Computed properties of La2RuGe (Amm2)

This crystal was built from La2RhGe (Amm2) by replacing Rh by Ru.

How was it computed?
PBEsol: plane-wave DFT (our DFT code), gave the structure
HSE06: hybrid DFT (our DFT code), relaxed for itself

Computing times, on virtual CPUs of a shared AMD EPYC server
Method | k-points | One run
PBEsol (our DFT code) | 9×9×9 | 39 s on 1 CPU
r2SCAN (our DFT code) | 9×9×9 | 75 s on 1 CPU
rMS-RPBEl (VASP) | 9×9×9 | not given
HSE06 (our DFT code) | 7×7×7 | 45 s on 4 CPUs
HISS (our DFT code) | 7×7×7 | 51 s on 4 CPUs
PBEsol+DMFT (w2dynamics) | 8×8×8 | not given
One run is the wall time to compute the 4-atom cell from scratch, at fixed geometry with those k-points, plus any analysis of its bands, orbitals and charges, which differs between methods. DMFT's k-points and times are for primitive cells, which can have fewer atoms, and one run covers its bands and all the iterations of its loop.

The plasma energy is the unscreened one, from the bands' slopes on the Fermi surface, which was sampled on a fine grid of its own, and not on the k-mesh. It is not the plasmon's energy, which is shifted by transitions between bands. Among metals that have been measured, Drude fits to optical data mostly come within 10% of such values for simple and noble metals. They are up to about 40% lower for transition metals and their compounds, and lower still for strongly correlated ones. The mean over directions is a root mean square. The resistivity is only the part that phonons cause in a perfect, ordered crystal, by the Boltzmann equation with harmonic phonons and no thermal expansion. In tests, half of 74 compounds measured 1.1 to 2 times r2SCAN's value, or 1.2 to 2.1 times PBEsol's, in part from their defects. A quarter measured more, carbides often several times as much, and a few about a third less than was computed. With a mean free path under about 3 nm a real metal's resistivity begins to saturate. That is left out, and may be why PBEsol puts titanium's and vanadium's about 25% high. Vanadium's is 60% high in r2SCAN, which makes its coupling too strong. The mean over directions is the inverse of the mean conductivity, and is near a polycrystal's value. HSE06 tends to make a metal's bands too wide and its moments too large, so a GGA is often nearer to measurement.

Where are the atoms?
The crystal is orthorhombic (Amm2). Its primitive cell in JSON:
{"lattice_angstrom": [[4.1969, 0.0, 0.0], [0.0, 2.2706, 5.0736], [0.0, -2.2706, 5.0736]], "species": ["Ge", "Ru", "La", "La"], "fractional": [[0.5, 0.4213, 0.4213], [0.0, 0.2646, 0.2646], [0.0, 0.0213, 0.0213], [0.5, 0.7225, 0.7225]]}

What does the calculation predict?
Formation energy (eV/atom): PBEsol gives −0.529, HSE06 gives −0.651
Volume per atom (Å³): PBEsol gives 24.17, HSE06 gives 25.43
Resistivity from phonons at 300 K (mean over directions), in μΩ cm: PBEsol gives 105
Drude plasma energy (mean over directions), in eV: PBEsol gives 3.01

It has no band gap in PBEsol. It has none in HSE06 or HISS either. In VASP, PBEsol gives a Drude plasma energy (mean over directions) of 3.13 eV. Dynamical mean-field theory (PBEsol+DMFT in w2dynamics; U = 4.7 eV and J = 0.62 eV on Ru d; no 4f states) describes the paramagnet at 600 K. Such results depend on U and J. The paramagnet is a Fermi liquid. It has a mass enhancement of 1.0 and no large unscreened d moment.

What is known of its stability?
At 0 K, PBEsol finds no imaginary vibration in a supercell of 108 atoms.